Relaxed structures: CoIn4

In CoIn4, a fraction x of the In atoms was replaced by Mg. Every composition used one cell of 5 atoms with 4 of these sites, and the atoms and the lattice relaxed.

CoIn4 (Pm-3m), relaxed in PBEsol (VASP):
{"group": "Pm-3m", "cell": {"a": 4.916}, "sites": [["Co", "1a", 0, 0, 0], ["In", "1b", 0.5, 0.5, 0.5], ["In", "3d", 0, 0, 0.5]]}

CoIn4 (Pm-3m), relaxed in rVV10 (our DFT code):
{"group": "Pm-3m", "cell": {"a": 5.042}, "sites": [["Co", "1a", 0, 0, 0], ["In", "1b", 0.5, 0.5, 0.5], ["In", "3d", 0, 0, 0.5]]}

CoIn4 (Pm-3m), relaxed in mBEEF (VASP):
{"group": "Pm-3m", "cell": {"a": 4.942}, "sites": [["Co", "1a", 0, 0, 0], ["In", "1b", 0.5, 0.5, 0.5], ["In", "3d", 0, 0, 0.5]]}

CoIn4 (Pm-3m), relaxed in LAK (VASP):
{"group": "Pm-3m", "cell": {"a": 5.09}, "sites": [["Co", "1a", 0, 0, 0], ["In", "1b", 0.5, 0.5, 0.5], ["In", "3d", 0, 0, 0.5]]}

CoIn4 (Pm-3m), relaxed in HSE06 (our DFT code):
{"group": "Pm-3m", "cell": {"a": 4.948}, "sites": [["Co", "1a", 0, 0, 0], ["In", "1b", 0.5, 0.5, 0.5], ["In", "3d", 0, 0, 0.5]]}

CoMgIn3 (Pm-3m), relaxed in PBEsol (VASP):
{"group": "Pm-3m", "cell": {"a": 4.888}, "sites": [["Co", "1a", 0, 0, 0], ["In", "3d", 0, 0, 0.5], ["Mg", "1b", 0.5, 0.5, 0.5]]}

CoMgIn3 (Pm-3m), relaxed in rVV10 (our DFT code):
{"group": "Pm-3m", "cell": {"a": 5.021}, "sites": [["Co", "1a", 0, 0, 0], ["In", "3d", 0, 0, 0.5], ["Mg", "1b", 0.5, 0.5, 0.5]]}

CoMgIn3 (Pm-3m), relaxed in mBEEF (VASP):
{"group": "Pm-3m", "cell": {"a": 4.892}, "sites": [["Co", "1a", 0, 0, 0], ["In", "3d", 0, 0, 0.5], ["Mg", "1b", 0.5, 0.5, 0.5]]}

CoMgIn3 (Pm-3m), relaxed in HSE06 (our DFT code):
{"group": "Pm-3m", "cell": {"a": 4.916}, "sites": [["Co", "1a", 0, 0, 0], ["In", "3d", 0, 0, 0.5], ["Mg", "1b", 0.5, 0.5, 0.5]]}

CoMg2In2 (P4/mmm), unstable to distortion according to a learned potential, relaxed in PBEsol (VASP):
{"group": "P4/mmm", "cell": {"a": 4.866, "c": 4.778}, "sites": [["Co", "1a", 0, 0, 0], ["In", "2f", 0, 0.5, 0], ["Mg", "1b", 0, 0, 0.5], ["Mg", "1d", 0.5, 0.5, 0.5]]}

CoMg2In2 (P4/mmm), unstable to distortion according to a learned potential, relaxed in rVV10 (our DFT code):
{"group": "P4/mmm", "cell": {"a": 4.981, "c": 4.864}, "sites": [["Co", "1a", 0, 0, 0], ["In", "2f", 0, 0.5, 0], ["Mg", "1b", 0, 0, 0.5], ["Mg", "1d", 0.5, 0.5, 0.5]]}

CoMg2In2 (P4/mmm), unstable to distortion according to a learned potential, relaxed in mBEEF (VASP):
{"group": "P4/mmm", "cell": {"a": 4.869, "c": 4.754}, "sites": [["Co", "1a", 0, 0, 0], ["In", "2f", 0, 0.5, 0], ["Mg", "1b", 0, 0, 0.5], ["Mg", "1d", 0.5, 0.5, 0.5]]}

CoMg2In2 (P4/mmm), unstable to distortion according to a learned potential, relaxed in LAK (VASP):
{"group": "P4/mmm", "cell": {"a": 4.97, "c": 4.838}, "sites": [["Co", "1a", 0, 0, 0], ["In", "2f", 0, 0.5, 0], ["Mg", "1b", 0, 0, 0.5], ["Mg", "1d", 0.5, 0.5, 0.5]]}

CoMg2In2 (P4/mmm), unstable to distortion according to a learned potential, relaxed in HSE06 (our DFT code):
{"group": "P4/mmm", "cell": {"a": 4.884, "c": 4.761}, "sites": [["Co", "1a", 0, 0, 0], ["In", "2f", 0, 0.5, 0], ["Mg", "1b", 0, 0, 0.5], ["Mg", "1d", 0.5, 0.5, 0.5]]}

CoMg3In (P4/mmm), unstable to distortion according to a learned potential, relaxed in PBEsol (VASP):
{"group": "P4/mmm", "cell": {"a": 4.768, "c": 4.853}, "sites": [["Co", "1a", 0, 0, 0], ["In", "1b", 0, 0, 0.5], ["Mg", "1d", 0.5, 0.5, 0.5], ["Mg", "2f", 0, 0.5, 0]]}

CoMg3In (P4/mmm), unstable to distortion according to a learned potential, relaxed in rVV10 (our DFT code):
{"group": "P4/mmm", "cell": {"a": 4.832, "c": 4.947}, "sites": [["Co", "1a", 0, 0, 0], ["In", "1b", 0, 0, 0.5], ["Mg", "1d", 0.5, 0.5, 0.5], ["Mg", "2f", 0, 0.5, 0]]}

CoMg3In (P4/mmm), unstable to distortion according to a learned potential, relaxed in mBEEF (VASP):
{"group": "P4/mmm", "cell": {"a": 4.755, "c": 4.852}, "sites": [["Co", "1a", 0, 0, 0], ["In", "1b", 0, 0, 0.5], ["Mg", "1d", 0.5, 0.5, 0.5], ["Mg", "2f", 0, 0.5, 0]]}

CoMg3In (P4/mmm), unstable to distortion according to a learned potential, relaxed in HSE06 (our DFT code):
{"group": "P4/mmm", "cell": {"a": 4.763, "c": 4.866}, "sites": [["Co", "1a", 0, 0, 0], ["In", "1b", 0, 0, 0.5], ["Mg", "1d", 0.5, 0.5, 0.5], ["Mg", "2f", 0, 0.5, 0]]}

CoMg4 (Pm-3m), unstable to distortion according to a learned potential, relaxed in PBEsol (VASP):
{"group": "Pm-3m", "cell": {"a": 4.779}, "sites": [["Co", "1a", 0, 0, 0], ["Mg", "1b", 0.5, 0.5, 0.5], ["Mg", "3d", 0, 0, 0.5]]}

CoMg4 (Pm-3m), unstable to distortion according to a learned potential, relaxed in rVV10 (our DFT code):
{"group": "Pm-3m", "cell": {"a": 4.824}, "sites": [["Co", "1a", 0, 0, 0], ["Mg", "1b", 0.5, 0.5, 0.5], ["Mg", "3d", 0, 0, 0.5]]}

CoMg4 (Pm-3m), unstable to distortion according to a learned potential, relaxed in mBEEF (VASP):
{"group": "Pm-3m", "cell": {"a": 4.765}, "sites": [["Co", "1a", 0, 0, 0], ["Mg", "1b", 0.5, 0.5, 0.5], ["Mg", "3d", 0, 0, 0.5]]}

CoMg4 (Pm-3m), unstable to distortion according to a learned potential, relaxed in LAK (VASP):
{"group": "Pm-3m", "cell": {"a": 4.796}, "sites": [["Co", "1a", 0, 0, 0], ["Mg", "1b", 0.5, 0.5, 0.5], ["Mg", "3d", 0, 0, 0.5]]}

CoMg4 (Pm-3m), unstable to distortion according to a learned potential, relaxed in HSE06 (our DFT code):
{"group": "Pm-3m", "cell": {"a": 4.767}, "sites": [["Co", "1a", 0, 0, 0], ["Mg", "1b", 0.5, 0.5, 0.5], ["Mg", "3d", 0, 0, 0.5]]}
